Relaxed structures: Ta3Nb4Ru7

Biaxial strain was applied to Ta3Nb4Ru7 in the (001) plane. Positive strain is tensile. The atoms and the rest of the lattice relaxed, so that the only stress is the imposed one.

Ta3Nb4Ru7 (P4mm), +0.75% biaxial strain in the (001) plane, relaxed in PBE (VASP):
{"group": "P4mm", "cell": {"a": 3.083, "c": 23.778}, "sites": [["Nb", "1a", 0, 0, 0.0002], ["Nb", "1a", 0, 0, 0.4282], ["Nb", "1a", 0, 0, 0.7146], ["Nb", "1a", 0, 0, 0.8572], ["Ru", "1b", 0.5, 0.5, 0.0784], ["Ru", "1b", 0.5, 0.5, 0.2143], ["Ru", "1b", 0.5, 0.5, 0.3497], ["Ru", "1b", 0.5, 0.5, 0.5055], ["Ru", "1b", 0.5, 0.5, 0.6385], ["Ru", "1b", 0.5, 0.5, 0.7899], ["Ru", "1b", 0.5, 0.5, 0.9234], ["Ta", "1a", 0, 0, 0.143], ["Ta", "1a", 0, 0, 0.2853], ["Ta", "1a", 0, 0, 0.5716]]}

Ta3Nb4Ru7 (P4mm), +1.5% biaxial strain in the (001) plane, relaxed in PBE (VASP):
{"group": "P4mm", "cell": {"a": 3.106, "c": 23.55}, "sites": [["Nb", "1a", 0, 0, 0.4283], ["Nb", "1a", 0, 0, 0.7148], ["Nb", "1a", 0, 0, 0.857], ["Nb", "1a", 0, 0, 0.9999], ["Ru", "1b", 0.5, 0.5, 0.0786], ["Ru", "1b", 0.5, 0.5, 0.2142], ["Ru", "1b", 0.5, 0.5, 0.3494], ["Ru", "1b", 0.5, 0.5, 0.5061], ["Ru", "1b", 0.5, 0.5, 0.6392], ["Ru", "1b", 0.5, 0.5, 0.7894], ["Ru", "1b", 0.5, 0.5, 0.923], ["Ta", "1a", 0, 0, 0.1428], ["Ta", "1a", 0, 0, 0.2854], ["Ta", "1a", 0, 0, 0.5719]]}

Ta3Nb4Ru7 (P4mm), +2.25% biaxial strain in the (001) plane, relaxed in PBE (VASP):
{"group": "P4mm", "cell": {"a": 3.129, "c": 23.344}, "sites": [["Nb", "1a", 0, 0, 0.4284], ["Nb", "1a", 0, 0, 0.7149], ["Nb", "1a", 0, 0, 0.8568], ["Nb", "1a", 0, 0, 0.9998], ["Ru", "1b", 0.5, 0.5, 0.0788], ["Ru", "1b", 0.5, 0.5, 0.2141], ["Ru", "1b", 0.5, 0.5, 0.349], ["Ru", "1b", 0.5, 0.5, 0.5066], ["Ru", "1b", 0.5, 0.5, 0.6399], ["Ru", "1b", 0.5, 0.5, 0.7889], ["Ru", "1b", 0.5, 0.5, 0.9226], ["Ta", "1a", 0, 0, 0.1427], ["Ta", "1a", 0, 0, 0.2855], ["Ta", "1a", 0, 0, 0.5721]]}

Ta3Nb4Ru7 (P4mm), +2.25% biaxial strain in the (001) plane, other dimensions held, relaxed in PBE (VASP):
{"group": "P4mm", "cell": {"a": 3.129, "c": 24.013}, "sites": [["Nb", "1a", 0, 0, 0.0001], ["Nb", "1a", 0, 0, 0.4282], ["Nb", "1a", 0, 0, 0.7146], ["Nb", "1a", 0, 0, 0.857], ["Ru", "1b", 0.5, 0.5, 0.0804], ["Ru", "1b", 0.5, 0.5, 0.2142], ["Ru", "1b", 0.5, 0.5, 0.3478], ["Ru", "1b", 0.5, 0.5, 0.5067], ["Ru", "1b", 0.5, 0.5, 0.6382], ["Ru", "1b", 0.5, 0.5, 0.7903], ["Ru", "1b", 0.5, 0.5, 0.9222], ["Ta", "1a", 0, 0, 0.1432], ["Ta", "1a", 0, 0, 0.2851], ["Ta", "1a", 0, 0, 0.5718]]}
